Crystal record: Hg4S2SeTe (Cm)

The starting structure is that of Zn2SSe (R3m), with half of the Se replaced by Te and Zn replaced by Hg in one ordered arrangement.

VASP relaxed the cell in PBEsol, with PBE PAW potentials (S, Se, Te, Hg), a 450 eV cutoff, Gaussian smearing of 0.02 eV. A copy was also relaxed with the machine-learned potential MACE-MPA-0.

Computing times, on virtual CPUs of a shared server
Method | k-points | One run
PBEsol (VASP) | 6×6×3 | 3.9 min on 1 CPU
MACE-MPA-0 | n/a | under 1 s on 1 CPU
One run is the wall time to compute the 8-atom cell from scratch, at fixed geometry with those k-points, plus any analysis of its bands, orbitals and charges, which differs between methods.

The formation energy's elemental references include the S8 molecule.

The crystal is monoclinic (Cm). Its primitive cell in JSON:
{"lattice_angstrom": [[7.1879, -2.1572, 0.0045], [7.1879, 2.1572, 0.0045], [-1.3012, 0.0, 7.3644]], "species": ["S", "S", "Se", "Te", "Hg", "Hg", "Hg", "Hg"], "fractional": [[0.1858, 0.1858, 0.0566], [0.6913, 0.6913, 0.5669], [0.436, 0.436, 0.8123], [0.9341, 0.9341, 0.3124], [0.0062, 0.0062, 0.9929], [0.7362, 0.7362, 0.2434], [0.513, 0.513, 0.5165], [0.2474, 0.2474, 0.749]]}

At 0 K, PBEsol finds a vibration that is very soft or unstable.

Method | Formation energy (eV/atom) | Volume per atom (Å³) | Bulk modulus (GPa) | Highest TO phonon at Γ (cm⁻¹)
PBEsol | −0.148 | 28.55 | n/a | 254
MACE-MPA-0 | −0.147 | 30.63 | 40 | 224

It has no band gap in PBEsol. The force field Stillinger-Weber disagrees on the highest TO phonon at Γ, giving 334 cm⁻¹.